Relaxed structures: WMoTe4

In WMoTe4, every Te atom was replaced by S or Se. Each began in the structure of WMoTe4, and the atoms and the lattice relaxed within its symmetry.

WMoS4 (Pm), relaxed in PBE+D3(BJ) (VASP):
{"group": "Pm", "cell": {"a": 5.686, "b": 3.187, "c": 11.655, "beta": 90.01}, "sites": [["Mo", "1a", 0.6057, 0, 0.5012], ["Mo", "1b", 0.0055, 0.5, 0.5143], ["S", "1a", 0.2258, 0, 0.3949], ["S", "1a", 0.2794, 0, 0.8592], ["S", "1a", 0.6136, 0, 0.1207], ["S", "1a", 0.886, 0, 0.6544], ["S", "1b", 0.1117, 0.5, 0.1554], ["S", "1b", 0.3856, 0.5, 0.6206], ["S", "1b", 0.7229, 0.5, 0.3609], ["S", "1b", 0.7751, 0.5, 0.8942], ["W", "1a", 0.9942, 0, 0.0136], ["W", "1b", 0.3945, 0.5, 0.0012]]}

WMoSe4 (Pm), relaxed in PBE+D3(BJ) (VASP):
{"group": "Pm", "cell": {"a": 5.917, "b": 3.278, "c": 12.531, "beta": 90.0}, "sites": [["Mo", "1a", 0.6058, 0, 0.5006], ["Mo", "1b", 0.9881, 0.5, 0.5146], ["Se", "1a", 0.2211, 0, 0.3968], ["Se", "1a", 0.2866, 0, 0.8568], ["Se", "1a", 0.6263, 0, 0.1187], ["Se", "1a", 0.8758, 0, 0.6565], ["Se", "1b", 0.1224, 0.5, 0.1583], ["Se", "1b", 0.3731, 0.5, 0.6182], ["Se", "1b", 0.7151, 0.5, 0.3586], ["Se", "1b", 0.7795, 0.5, 0.8963], ["W", "1a", 0.0125, 0, 0.0146], ["W", "1b", 0.3935, 0.5, 0.0006]]}
